Relaxed structures: ScZn2Ga

One point defect at a time was put into ScZn2Ga: Sc-on-Zn antisite; Ga vacancy. The perfect cell has 32 atoms. Its lattice was held, and the atoms relaxed.

A neutral Sc-on-Zn antisite in ScZn2Ga (P4/mmm), 32-atom cell, relaxed in r2SCAN:
{"group": "Fmmm", "cell": {"a": 8.207, "b": 16.009, "c": 16.009}, "sites": [["Ga", "16k", 0.25, 0.1276, 0.25], ["Ga", "16o", 0.2416, 0.1243, 0], ["Sc", "4b", 0, 0, 0.5], ["Sc", "16j", 0.25, 0.25, 0.1234], ["Sc", "16n", 0.2394, 0, 0.1291], ["Zn", "4a", 0, 0, 0], ["Zn", "8c", 0, 0.25, 0.25], ["Zn", "8h", 0, 0.2486, 0.5], ["Zn", "8i", 0, 0, 0.2556], ["Zn", "16m", 0, 0.1261, 0.3701], ["Zn", "16m", 0, 0.1272, 0.1259]]}

A neutral Sc-on-Zn antisite in ScZn2Ga (P4/mmm), 32-atom cell, relaxed in PBEsol:
{"group": "Fmmm", "cell": {"a": 8.142, "b": 15.896, "c": 15.896}, "sites": [["Ga", "16k", 0.25, 0.1274, 0.25], ["Ga", "16o", 0.241, 0.1244, 0], ["Sc", "4b", 0, 0, 0.5], ["Sc", "16j", 0.25, 0.25, 0.1235], ["Sc", "16n", 0.2398, 0, 0.1289], ["Zn", "4a", 0, 0, 0], ["Zn", "8c", 0, 0.25, 0.25], ["Zn", "8h", 0, 0.2484, 0.5], ["Zn", "8i", 0, 0, 0.2552], ["Zn", "16m", 0, 0.1261, 0.3704], ["Zn", "16m", 0, 0.127, 0.1266]]}

A neutral Ga vacancy in ScZn2Ga (P4/mmm), 32-atom cell, relaxed in r2SCAN:
{"group": "I4/mmm", "cell": {"a": 11.32, "c": 8.207}, "sites": [["Ga", "2b", 0, 0, 0.5], ["Ga", "4c", 0, 0.5, 0], ["Ga", "8h", 0.2477, 0.2477, 0], ["Sc", "8i", 0, 0.246, 0], ["Sc", "8j", 0, 0.2507, 0.5], ["Zn", "16k", 0.1224, 0.3776, 0.25], ["Zn", "16m", 0.1291, 0.1291, 0.255]]}

A neutral Ga vacancy in ScZn2Ga (P4/mmm), 32-atom cell, relaxed in PBEsol:
{"group": "I4/mmm", "cell": {"a": 11.24, "c": 8.142}, "sites": [["Ga", "2b", 0, 0, 0.5], ["Ga", "4c", 0, 0.5, 0], ["Ga", "8h", 0.2479, 0.2479, 0], ["Sc", "8i", 0, 0.2452, 0], ["Sc", "8j", 0, 0.2506, 0.5], ["Zn", "16k", 0.1227, 0.3773, 0.25], ["Zn", "16m", 0.1283, 0.1283, 0.2547]]}
